Relaxed structures: Sr5CaMg4

In Sr5CaMg4, every Mg atom was replaced by Li, Al, Cd or Hg. Each began in the structure of Sr5CaMg4, and the atoms and the lattice relaxed within its symmetry.

Sr5CaMg4 (P4/mmm), relaxed in PBEsol (VASP):
{"group": "P4/mmm", "cell": {"a": 4.124, "c": 22.002}, "sites": [["Ca", "1d", 0.5, 0.5, 0.5], ["Mg", "2h", 0.5, 0.5, 0.0931], ["Mg", "2h", 0.5, 0.5, 0.2822], ["Sr", "1a", 0, 0, 0], ["Sr", "2g", 0, 0, 0.1875], ["Sr", "2g", 0, 0, 0.3749]]}

Sr5CaLi4 (P4/mmm), relaxed in PBEsol (VASP):
{"group": "P4/mmm", "cell": {"a": 4.208, "c": 21.825}, "sites": [["Ca", "1d", 0.5, 0.5, 0.5], ["Li", "2h", 0.5, 0.5, 0.0954], ["Li", "2h", 0.5, 0.5, 0.2855], ["Sr", "1a", 0, 0, 0], ["Sr", "2g", 0, 0, 0.1896], ["Sr", "2g", 0, 0, 0.3785]]}

Sr5CaAl4 (P4/mmm), unstable to distortion according to a learned potential, relaxed in PBEsol (VASP):
{"group": "P4/mmm", "cell": {"a": 3.925, "c": 21.221}, "sites": [["Al", "2h", 0.5, 0.5, 0.0905], ["Al", "2h", 0.5, 0.5, 0.2704], ["Ca", "1d", 0.5, 0.5, 0.5], ["Sr", "1a", 0, 0, 0], ["Sr", "2g", 0, 0, 0.1802], ["Sr", "2g", 0, 0, 0.359]]}

Sr5CaCd4 (P4/mmm), relaxed in PBEsol (VASP):
{"group": "P4/mmm", "cell": {"a": 3.975, "c": 21.754}, "sites": [["Ca", "1d", 0.5, 0.5, 0.5], ["Cd", "2h", 0.5, 0.5, 0.0911], ["Cd", "2h", 0.5, 0.5, 0.277], ["Sr", "1a", 0, 0, 0], ["Sr", "2g", 0, 0, 0.1833], ["Sr", "2g", 0, 0, 0.3652]]}

Sr5CaHg4 (P4/mmm), relaxed in PBEsol (VASP):
{"group": "P4/mmm", "cell": {"a": 3.928, "c": 21.521}, "sites": [["Ca", "1d", 0.5, 0.5, 0.5], ["Hg", "2h", 0.5, 0.5, 0.0908], ["Hg", "2h", 0.5, 0.5, 0.2761], ["Sr", "1a", 0, 0, 0], ["Sr", "2g", 0, 0, 0.1818], ["Sr", "2g", 0, 0, 0.3614]]}

Sr5CaLi4 (P4/mmm), held on the lattice of Sr5CaMg4, relaxed in r2SCAN (VASP):
{"group": "P4/mmm", "cell": {"a": 4.184, "c": 22.531}, "sites": [["Ca", "1d", 0.5, 0.5, 0.5], ["Li", "2h", 0.5, 0.5, 0.0954], ["Li", "2h", 0.5, 0.5, 0.2845], ["Sr", "1a", 0, 0, 0], ["Sr", "2g", 0, 0, 0.1889], ["Sr", "2g", 0, 0, 0.3766]]}

Sr5CaLi4 (P4/mmm), held on the lattice of Sr5CaMg4, relaxed in PBEsol (VASP):
{"group": "P4/mmm", "cell": {"a": 4.124, "c": 22.002}, "sites": [["Ca", "1d", 0.5, 0.5, 0.5], ["Li", "2h", 0.5, 0.5, 0.0951], ["Li", "2h", 0.5, 0.5, 0.2847], ["Sr", "1a", 0, 0, 0], ["Sr", "2g", 0, 0, 0.1892], ["Sr", "2g", 0, 0, 0.3775]]}
